Relaxed structures: Ni3AuIn2

Films of Ni3AuIn2 with (100) faces were cut to different thicknesses. Each has the bulk's composition, and bare surfaces. The in-plane lattice was held at the bulk's, and all atoms relaxed.

The (100) surface of Ni3AuIn2 (I4mm), 3.9 Å film, relaxed in PBEsol (Quantum ESPRESSO):
12
Lattice="3.8704 0 0 0 12.4505 0 0 0 14.9383" pbc="T T F"
Au 1.935 7.677 6.324
In 1.935 10.414 6.319
Ni 0 0.043 6.457
In 1.935 2.131 6.529
Ni 1.935 4.728 6.78
Ni 0 6.133 7.036
Ni 1.935 12.359 7.902
Ni 0 10.953 8.158
In 0 8.356 8.41
Ni 1.935 6.269 8.481
Au 0 1.452 8.615
In 0 4.188 8.62

The (100) surface of Ni3AuIn2 (I4mm), 5.8 Å film, relaxed in PBEsol (Quantum ESPRESSO):
18
Lattice="3.8704 0 0 0 12.4505 0 0 0 16.8765" pbc="T T F"
Au 1.935 7.737 6.307
In 1.935 2.074 6.388
Ni 1.935 4.771 6.594
In 1.935 10.48 6.587
Ni 0 6.15 6.737
Ni 0 12.356 6.76
Au 0 1.74 8.438
In 0 4.331 8.438
Ni 1.935 6.239 8.438
In 0 8.197 8.438
Ni 0 10.711 8.438
Ni 1.935 12.373 8.438
Ni 0 6.15 10.14
Ni 0 12.356 10.116
Ni 1.935 4.771 10.283
In 1.935 10.48 10.289
In 1.935 2.074 10.488
Au 1.935 7.737 10.57

The (100) surface of Ni3AuIn2 (I4mm), 7.8 Å film, relaxed in PBEsol (Quantum ESPRESSO):
24
Lattice="3.8704 0 0 0 12.4505 0 0 0 18.8148" pbc="T T F"
In 1.935 1.962 6.037
In 1.935 10.428 6.344
Ni 0 0.011 6.376
Au 1.935 7.612 6.612
Ni 0 6.009 7.157
Ni 1.935 4.423 7.278
Ni 1.935 0.085 8.018
Au 0 1.942 8.059
Ni 0 10.861 8.079
In 0 8.24 8.601
Ni 1.935 6.277 8.892
In 0 4.404 9.056
In 1.935 10.629 9.759
Ni 0 0.052 9.922
In 1.935 2.014 10.214
Ni 1.935 4.636 10.736
Ni 0 6.31 10.797
Au 1.935 8.167 10.756
Ni 0 10.649 11.537
Ni 1.935 12.234 11.658
Au 0 1.387 12.202
Ni 1.935 6.236 12.439
In 0 4.202 12.471
In 0 8.187 12.777
